Relaxed structures: CaCu4Zn2

In CaCu4Zn2, a fraction x of the Cu atoms was replaced by Pd. Every composition used one cell of 7 atoms with 4 of these sites, and the atoms and the lattice relaxed.

CaCu4Zn2 (I4/mmm), relaxed in PBEsol (GPAW):
{"group": "I4/mmm", "cell": {"a": 6.391, "c": 4.948}, "sites": [["Ca", "2a", 0, 0, 0], ["Cu", "8h", 0.1908, 0.1908, 0.5], ["Zn", "4d", 0, 0.5, 0.25]]}

CaCu4Zn2 (I4/mmm), relaxed in N12 (VASP):
{"group": "I4/mmm", "cell": {"a": 6.423, "c": 4.982}, "sites": [["Ca", "2a", 0, 0, 0], ["Cu", "8h", 0.1909, 0.1909, 0.5], ["Zn", "4d", 0, 0.5, 0.25]]}

CaCu3PdZn2 (Fmm2), relaxed in PBEsol (GPAW):
{"group": "Fmm2", "cell": {"a": 4.971, "b": 9.215, "c": 9.091}, "sites": [["Ca", "4a", 0, 0, 0.9972], ["Cu", "4a", 0, 0, 0.6879], ["Cu", "8c", 0, 0.1955, 0.5041], ["Pd", "4a", 0, 0, 0.3062], ["Zn", "8b", 0.25, 0.25, 0.2502]]}

CaCu3PdZn2 (Fmm2), relaxed in N12 (VASP):
{"group": "Fmm2", "cell": {"a": 5.003, "b": 9.254, "c": 9.129}, "sites": [["Ca", "4a", 0, 0, 0.9971], ["Cu", "4a", 0, 0, 0.6875], ["Cu", "8c", 0, 0.196, 0.5041], ["Pd", "4a", 0, 0, 0.306], ["Zn", "8b", 0.25, 0.25, 0.2506]]}

CaCu2Pd2Zn2 (Imm2), relaxed in PBEsol (GPAW):
{"group": "Imm2", "cell": {"a": 5.013, "b": 6.533, "c": 6.52}, "sites": [["Ca", "2a", 0, 0, 0.9892], ["Cu", "4d", 0, 0.3138, 0.6951], ["Pd", "4d", 0, 0.2916, 0.3043], ["Zn", "4c", 0.2481, 0.5, 0.0061]]}

CaCu2Pd2Zn2 (Imm2), relaxed in N12 (VASP):
{"group": "Imm2", "cell": {"a": 5.044, "b": 6.549, "c": 6.554}, "sites": [["Ca", "2a", 0, 0, 0.9887], ["Cu", "4d", 0, 0.3138, 0.6952], ["Pd", "4d", 0, 0.2903, 0.3039], ["Zn", "4c", 0.2478, 0.5, 0.0066]]}

CaCuPd3Zn2 (Fmm2), relaxed in PBEsol (GPAW):
{"group": "Fmm2", "cell": {"a": 5.104, "b": 9.212, "c": 9.315}, "sites": [["Ca", "4a", 0, 0, 0.9929], ["Cu", "4a", 0, 0, 0.6969], ["Pd", "4a", 0, 0, 0.2886], ["Pd", "8c", 0, 0.1932, 0.5065], ["Zn", "8b", 0.25, 0.25, 0.2543]]}

CaCuPd3Zn2 (Fmm2), relaxed in N12 (VASP):
{"group": "Fmm2", "cell": {"a": 5.14, "b": 9.214, "c": 9.363}, "sites": [["Ca", "4a", 0, 0, 0.9929], ["Cu", "4a", 0, 0, 0.6984], ["Pd", "4a", 0, 0, 0.2864], ["Pd", "8c", 0, 0.1919, 0.5067], ["Zn", "8b", 0.25, 0.25, 0.2544]]}

CaPd4Zn2 (I4/mmm), relaxed in PBEsol (GPAW):
{"group": "I4/mmm", "cell": {"a": 6.559, "c": 5.229}, "sites": [["Ca", "2a", 0, 0, 0], ["Pd", "8h", 0.2024, 0.2024, 0.5], ["Zn", "4d", 0, 0.5, 0.25]]}

CaPd4Zn2 (I4/mmm), relaxed in N12 (VASP):
{"group": "I4/mmm", "cell": {"a": 6.57, "c": 5.278}, "sites": [["Ca", "2a", 0, 0, 0], ["Pd", "8h", 0.203, 0.203, 0.5], ["Zn", "4d", 0, 0.5, 0.25]]}
